Computed properties of AgAlAs2P2 (C2)

The starting structure is that of CdAs2 (I4_122), with half of the As replaced by P and Cd replaced by equal parts of Ag and Al in one ordered arrangement.

We optimised the atoms and lattice with plane-wave PBEsol in VASP, keeping the symmetry. We then ran the hybrid HSE06@PBE (GPAW) and r2SCAN (GPAW) on the result. For comparison we relaxed it with the machine-learned potential MACE-MPA-0.

Computing times, on virtual CPUs of a shared server
Method | k-points | One run
PBEsol (VASP) | 7×7×5 | not given
r2SCAN (GPAW) | 7×7×5 | 9.1 min on 2 CPUs
HSE06@PBE (GPAW) | 4×4×3 | 2.6 min on 2 CPUs
MACE-MPA-0 | n/a | under 1 s on 1 CPU
One run is the wall time to compute the 6-atom cell from scratch, at fixed geometry with those k-points, plus any analysis of its bands, orbitals and charges, which differs between methods.

The HSE06@PBE k-mesh misses a band edge, which was reached by a step of 0.11 eV along the PBEsol bands. The formation energy's elemental references include orthorhombic P. In PBEsol, the valence edge lies off the points of symmetry and was only roughly located, which at times puts the hole mass 10% or more off.

The crystal is monoclinic (C2). Its primitive cell in POSCAR format:
AgAlAs2P2
1.0
0.246 -2.157 -5.1016
0.246 2.157 -5.1016
5.316 0 4.8496
Al P As Ag
1 2 2 1
Direct
0.256 0.744 0.5
0.6992 0.4394 0.3263
0.5606 0.3008 0.6737
0.6293 0.8785 0.2916
0.1215 0.3707 0.7084
0.9835 0.0165 0

Al has 2 As at 2.54 and 2 P at 2.41 Å; Ag has 2 As at 2.66 and 2 P at 2.49 Å.

Property | Method and value
Band gap (eV) | PBEsol gives 0.90, HSE06@PBE gives 1.66, r2SCAN gives 1.15
Formation energy (eV/atom) | PBEsol gives −0.080, MACE-MPA-0 gives −0.029
Volume per atom (Å³) | PBEsol gives 20.36, MACE-MPA-0 gives 21.61
Bulk modulus (GPa) | PBEsol gives 58, MACE-MPA-0 gives 40
Harmonic-mean electron mass (m_e) | PBEsol gives 0.243, r2SCAN gives 0.253
Harmonic-mean hole mass (m_e) | PBEsol gives 0.56, r2SCAN gives 0.55

In PBEsol the gap is indirect; the conduction edge is mainly As p and P p.

At 0 K, PBEsol finds no imaginary vibration at the zone centre.